Relaxed structures: AgSe

In AgSe, every Ag atom was replaced by Mg, Cu or Cd. Each began in the structure of AgSe, and the atoms and the lattice relaxed within its symmetry.

MgSe (F-43m), held on the lattice of AgSe, relaxed in PBEsol (VASP):
{"group": "F-43m", "cell": {"a": 5.842}, "sites": [["Mg", "4a", 0, 0, 0], ["Se", "4c", 0.25, 0.25, 0.25]]}
